Relaxed structures: PdSe2

In PdSe2, a fraction x of the Pd atoms was replaced by Pt. Every composition used one cell of 12 atoms with 4 of these sites, and the atoms and the lattice relaxed.

PdSe2 (Pa-3), relaxed in PBEsol (our DFT code):
{"group": "Pa-3", "cell": {"a": 6.151}, "sites": [["Pd", "4b", 0, 0, 0.5], ["Se", "8c", 0.1149, 0.1149, 0.1149]]}

PdSe2 (Pa-3), relaxed in rMS-RPBEl (VASP):
{"group": "Pa-3", "cell": {"a": 6.218}, "sites": [["Pd", "4b", 0, 0, 0.5], ["Se", "8c", 0.1125, 0.1125, 0.1125]]}

PdSe2 (Pa-3), relaxed in HISS (our DFT code):
{"group": "Pa-3", "cell": {"a": 6.202}, "sites": [["Pd", "4b", 0, 0, 0.5], ["Se", "8c", 0.1084, 0.1084, 0.1084]]}

Pd3PtSe8 (R-3), relaxed in PBEsol (our DFT code):
{"group": "R-3", "cell": {"a": 8.664, "c": 10.678}, "sites": [["Pd", "9e", 0, 0.5, 0], ["Pt", "3a", 0, 0, 0], ["Se", "6c", 0, 0, 0.3831], ["Se", "18f", 0.0055, 0.754, 0.8741]]}

Pd3PtSe8 (R-3), relaxed in r2SCAN (our DFT code):
{"group": "R-3", "cell": {"a": 8.779, "c": 10.883}, "sites": [["Pd", "9e", 0, 0.5, 0], ["Pt", "3a", 0, 0, 0], ["Se", "6c", 0, 0, 0.39], ["Se", "18f", 0.0176, 0.7608, 0.8722]]}

PdPtSe4 (P21/c), unstable to distortion according to a learned potential, relaxed in PBEsol (our DFT code):
{"group": "P2_1/c", "cell": {"a": 6.142, "b": 6.133, "c": 6.132, "beta": 90.61}, "sites": [["Pd", "2d", 0.5, 0, 0.5], ["Pt", "2a", 0, 0, 0], ["Se", "4e", 0.1256, 0.1281, 0.6289], ["Se", "4e", 0.3768, 0.6215, 0.6208]]}

PdPtSe4 (P21/c), unstable to distortion according to a learned potential, relaxed in r2SCAN (our DFT code):
{"group": "P2_1/c", "cell": {"a": 6.224, "b": 6.219, "c": 6.193, "beta": 90.25}, "sites": [["Pd", "2d", 0.5, 0, 0.5], ["Pt", "2a", 0, 0, 0], ["Se", "4e", 0.118, 0.1251, 0.6243], ["Se", "4e", 0.3826, 0.6123, 0.6136]]}

PdPtSe4 (P21/c), unstable to distortion according to a learned potential, relaxed in rMS-RPBEl (VASP):
{"group": "P2_1/c", "cell": {"a": 6.173, "b": 6.183, "c": 6.176, "beta": 90.58}, "sites": [["Pd", "2d", 0.5, 0, 0.5], ["Pt", "2a", 0, 0, 0], ["Se", "4e", 0.1237, 0.6298, 0.1301], ["Se", "4e", 0.3771, 0.1183, 0.1183]]}

PtSe2 (Pa-3), relaxed in PBEsol (our DFT code):
{"group": "Pa-3", "cell": {"a": 6.138}, "sites": [["Pt", "4b", 0, 0, 0.5], ["Se", "8c", 0.133, 0.133, 0.133]]}

PtSe2 (Pa-3), relaxed in r2SCAN (our DFT code):
{"group": "Pa-3", "cell": {"a": 6.187}, "sites": [["Pt", "4b", 0, 0, 0.5], ["Se", "8c", 0.1358, 0.1358, 0.1358]]}

PtSe2 (Pa-3), relaxed in rMS-RPBEl (VASP):
{"group": "Pa-3", "cell": {"a": 6.161}, "sites": [["Pt", "4b", 0, 0, 0.5], ["Se", "8c", 0.1361, 0.1361, 0.1361]]}

PtSe2 (Pa-3), relaxed in HSE06 (our DFT code):
{"group": "Pa-3", "cell": {"a": 6.146}, "sites": [["Pt", "4b", 0, 0, 0.5], ["Se", "8c", 0.1376, 0.1376, 0.1376]]}

PtSe2 (Pa-3), relaxed in HISS (our DFT code):
{"group": "Pa-3", "cell": {"a": 6.124}, "sites": [["Pt", "4b", 0, 0, 0.5], ["Se", "8c", 0.1422, 0.1422, 0.1422]]}
